Crystal record: ZrTaNbSi6 (P2)

This crystal was built from ZrTaVSi6 (P2; itself made from TaSi2 by substitution) by replacing V by Nb.

The geometry is from r2SCAN (VASP, 500 eV cutoff) under symmetry constraints. Values from PBEsol (VASP) and the machine-learned potential PET-OMAD-S follow a separate relaxation.

Computing times, on virtual CPUs of a shared server
Method | k-points | One run
r2SCAN (VASP) | 8×5×8 | not given
r2SCAN (GPAW) | 8×5×8 | 8.8 min on 8 CPUs
PBEsol (VASP) | 8×5×8 | not given
r2SCAN+rVV10 (VASP) | 8×5×8 | not given
PET-OMAD-S | n/a | under 1 s on 1 CPU
One run is the wall time to compute the 9-atom cell from scratch, at fixed geometry with those k-points, plus any analysis of its bands, orbitals and charges, which differs between methods.

The density of states is a broadened average over interpolated bands, and can be 20% or more from the value at the Fermi level itself.

Method | Formation energy (eV/atom) | Volume per atom (Å³) | Bulk modulus (GPa) | Density of states at E_F (states/eV per atom)
r2SCAN | −0.494 | 15.12 | n/a | 0.21
PBEsol | −0.633 | 14.92 | n/a | 0.22
PET-OMAD-S | −0.621 | 14.93 | 153 | n/a

It has no band gap in r2SCAN.

At 0 K, PET-OMAD-S finds no imaginary vibration in a supercell of 72 atoms.

The crystal is monoclinic (P2). Its primitive cell in extended XYZ format, in Å:
9
Lattice="4.8434 0 -0.0189 0 6.6664 0 -2.4382 0 4.2232" pbc="T T T"
Si 1.278 3.332 3.556
Si 2.395 1.081 2.852
Si 3.668 5.586 0.646
Si 1.127 3.332 0.648
Si 0.01 1.081 1.352
Si -1.263 5.586 3.559
Nb 2.422 1.113 -0.009
Zr -1.219 3.338 2.112
Ta 1.203 5.549 2.102